Relaxed structures: Mn5FeCo6

In Mn5FeCo6, every Fe atom was replaced by Ni, Pd or Pt. Each began in the structure of Mn5FeCo6, and the atoms and the lattice relaxed within its symmetry.

Mn5FeCo6 (Cmmm), spin-polarized, relaxed in PBEsol (VASP):
{"group": "Cmmm", "cell": {"a": 3.975, "b": 11.914, "c": 5.618}, "sites": [["Co", "4l", 0, 0.5, 0.2516], ["Co", "8n", 0, 0.1659, 0.2504], ["Fe", "2d", 0, 0, 0.5], ["Mn", "2a", 0, 0, 0], ["Mn", "4i", 0, 0.3337, 0], ["Mn", "4j", 0, 0.3329, 0.5]]}

Mn5NiCo6 (Cmmm), spin-polarized, relaxed in PBEsol (VASP):
{"group": "Cmmm", "cell": {"a": 3.943, "b": 11.84, "c": 5.622}, "sites": [["Co", "4l", 0, 0.5, 0.242], ["Co", "8n", 0, 0.1673, 0.2484], ["Mn", "2a", 0, 0, 0], ["Mn", "4i", 0, 0.3338, 0], ["Mn", "4j", 0, 0.3366, 0.5], ["Ni", "2d", 0, 0, 0.5]]}

Mn5PdCo6 (Cmmm), spin-polarized, relaxed in PBEsol (VASP):
{"group": "Cmmm", "cell": {"a": 3.957, "b": 11.914, "c": 5.749}, "sites": [["Co", "4l", 0, 0.5, 0.2276], ["Co", "8n", 0, 0.1704, 0.2397], ["Mn", "2a", 0, 0, 0], ["Mn", "4i", 0, 0.3337, 0], ["Mn", "4j", 0, 0.3359, 0.5], ["Pd", "2d", 0, 0, 0.5]]}

Mn5PtCo6 (Cmmm), spin-polarized, relaxed in PBEsol (VASP):
{"group": "Cmmm", "cell": {"a": 3.965, "b": 11.935, "c": 5.769}, "sites": [["Co", "4l", 0, 0.5, 0.2271], ["Co", "8n", 0, 0.1701, 0.2406], ["Mn", "2a", 0, 0, 0], ["Mn", "4i", 0, 0.333, 0], ["Mn", "4j", 0, 0.3368, 0.5], ["Pt", "2d", 0, 0, 0.5]]}
